Relaxed structures: SnGe2SeTe2

In SnGe2SeTe2, every Ge atom was replaced by Cd or Pb. Each began in the structure of SnGe2SeTe2, and the atoms and the lattice relaxed within its symmetry.

SnCd2SeTe2 (Cm), held on the lattice of SnGe2SeTe2, relaxed in PBE (VASP):
{"group": "Cm", "cell": {"a": 14.198, "b": 4.239, "c": 6.11, "beta": 112.94}, "sites": [["Cd", "2a", 0.0069, 0, 0.0018], ["Cd", "2a", 0.3134, 0, 0.3036], ["Se", "2a", 0.159, 0.5, 0.1339], ["Sn", "2a", 0.16, 0.5, 0.6647], ["Te", "2a", 0.3337, 0, 0.8191], ["Te", "2a", 0.4849, 0.5, 0.472]]}
